Relaxed structures: TaS2

A uniaxial stress strained a sheet of TaS2 in its plane, at right angles to a shortest lattice vector. Positive strain is tensile. The atoms and the rest of the lattice relaxed, so that the only stress is the imposed one.

A sheet of TaS2, -2.4% uniaxial strain in its plane, at right angles to a shortest lattice vector, relaxed in r2SCAN (VASP):
3
Lattice="0 3.3687 0 -2.8219 -1.6844 0 0 0 16.1375" pbc="T T F"
S -0.944 1.684 6.511
Ta -1.874 0 8.069
S -0.944 1.684 9.626

A sheet of TaS2, -2.4% uniaxial strain in its plane, at right angles to a shortest lattice vector, relaxed in PBEsol (VASP):
3
Lattice="0 3.3291 0 -2.7873 -1.6645 0 0 0 16.1375" pbc="T T F"
S -0.933 1.665 6.503
Ta -1.85 0 8.069
S -0.933 1.665 9.635

A sheet of TaS2, -1.2% uniaxial strain in its plane, at right angles to a shortest lattice vector, relaxed in r2SCAN (VASP):
3
Lattice="0 3.3529 0 -2.8566 -1.6764 0 0 0 16.1375" pbc="T T F"
S -0.954 1.676 6.515
Ta -1.901 0 8.069
S -0.954 1.676 9.623

A sheet of TaS2, -1.2% uniaxial strain in its plane, at right angles to a shortest lattice vector, relaxed in PBEsol (VASP):
3
Lattice="0 3.3127 0 -2.8215 -1.6563 0 0 0 16.1375" pbc="T T F"
S -0.942 1.656 6.507
Ta -1.877 0 8.069
S -0.942 1.656 9.631

A sheet of TaS2, +1.2% uniaxial strain in its plane, at right angles to a shortest lattice vector, relaxed in r2SCAN (VASP):
3
Lattice="0 3.3255 0 -2.926 -1.6627 0 0 0 16.1375" pbc="T T F"
S -0.974 1.663 6.523
Ta -1.954 0 8.069
S -0.974 1.663 9.615

A sheet of TaS2, +1.2% uniaxial strain in its plane, at right angles to a shortest lattice vector, relaxed in PBEsol (VASP):
3
Lattice="0 3.2841 0 -2.8901 -1.6421 0 0 0 16.1375" pbc="T T F"
S -0.962 1.642 6.515
Ta -1.93 0 8.069
S -0.962 1.642 9.623

A sheet of TaS2, +2.4% uniaxial strain in its plane, at right angles to a shortest lattice vector, relaxed in r2SCAN (VASP):
3
Lattice="0 3.3139 0 -2.9607 -1.657 0 0 0 16.1375" pbc="T T F"
S -0.983 1.657 6.527
Ta -1.981 0 8.069
S -0.983 1.657 9.611

A sheet of TaS2, +2.4% uniaxial strain in its plane, at right angles to a shortest lattice vector, relaxed in PBEsol (VASP):
3
Lattice="0 3.2726 0 -2.9244 -1.6363 0 0 0 16.1375" pbc="T T F"
S -0.971 1.636 6.519
Ta -1.957 0 8.069
S -0.971 1.636 9.618

A sheet of TaS2, +2.4% uniaxial strain in its plane, at right angles to a shortest lattice vector, other dimensions held, relaxed in r2SCAN (VASP):
3
Lattice="0 3.3386 0 -2.9607 -1.6693 0 0 0 16.1375" pbc="T T F"
S -0.984 1.669 6.53
Ta -1.979 0 8.069
S -0.984 1.669 9.607

A sheet of TaS2, +2.4% uniaxial strain in its plane, at right angles to a shortest lattice vector, other dimensions held, relaxed in PBEsol (VASP):
3
Lattice="0 3.2976 0 -2.9244 -1.6488 0 0 0 16.1375" pbc="T T F"
S -0.972 1.649 6.523
Ta -1.955 0 8.069
S -0.972 1.649 9.614
